Mg2AlB6 (R-3m)

Mg2AlB6 was derived from AlB2 (P6/mmm) by replacing 66.7% of the Al by Mg in an ordered pattern.

VASP relaxed the cell in r2SCAN, with PBE PAW potentials (B, Mg, Al), a 520 eV cutoff, Gaussian smearing of 0.1 eV. That geometry also served for RPA@r2SCAN (VASP).

Computing times, on virtual CPUs of a shared Intel Xeon server
Method | k-points | One run
r2SCAN (VASP) | 8×8×8 | 1.8 min on 1 CPU
rSCAN (VASP) | 8×8×8 | 2.2 min on 1 CPU
HSE06 (VASP) | 8×8×8 | 3.5 min on 16 CPUs
RPA@r2SCAN (VASP) | n/a | 26 min on 16 CPUs
One run is the wall time to compute the 9-atom cell from scratch, at fixed geometry with those k-points, plus any analysis of its bands, orbitals and charges, which differs between methods. HSE06 (VASP) takes its exact exchange from every second k-point along each axis. The RPA's time for a cell covers about twenty starts of its program, on the primitive cell and several k-meshes, which count as one run.

The RPA's numerical error is about 5 meV per atom in a crystal with a clear gap and 15 in one without, or at times three times that, so it doesn't resolve smaller differences. The thermal expansion is from quasi-harmonic theory to first order, for the perfect crystal. Against 74 measured crystals, r2SCAN's mean coefficient was typically 10% off, and one time in ten 30% or more. PBEsol's was no worse, at 9% and 21%. The phonons were computed in supercells, with k-meshes of their own and a smearing of 0.3 eV. The learned potential's expansion is only a rough guide: typically 10% off PBEsol's, and at times a third or more. A metal's electrons add a small part, which the learned potential leaves out. The heat capacity is that of harmonic phonons and any free electrons at the static lattice, with the work of expansion. Against 65 measured crystals, the heat capacity in r2SCAN or PBEsol was typically 1.5% off, and one time in ten 5% or more.

The crystal is trigonal (R-3m). Its primitive cell in POSCAR format:
Mg2AlB6
1.0
-1.5247 -2.6409 -3.367
-1.5247 2.6409 -3.367
3.0494 0 -3.367
B Mg Al
6 2 1
Direct
0.499 0.1677 0.8333
0.8333 0.499 0.1677
0.1677 0.8333 0.499
0.499 0.8333 0.1677
0.8333 0.1677 0.499
0.1677 0.499 0.8333
0.999 0.999 0.999
0.6676 0.6676 0.6676
0.3333 0.3333 0.3333

Formation energy (eV/atom): r2SCAN gives −0.172, RPA@r2SCAN gives −0.166
Volume per atom (Å³): r2SCAN gives 9.04
Mean linear thermal expansion coefficient at 300 K (10⁻⁶/K): r2SCAN gives 8.16
Heat capacity at constant pressure at 300 K (J/(K·mol of atoms)): r2SCAN gives 15.7

It has no band gap in r2SCAN, and the states at the Fermi level are mainly B p. It has none in HSE06 either.

At 0 K, r2SCAN finds no imaginary vibration at the zone centre. Its r2SCAN energy of mixing from AlB2 and MgB2 in the P6/mmm structure is −29 meV/atom.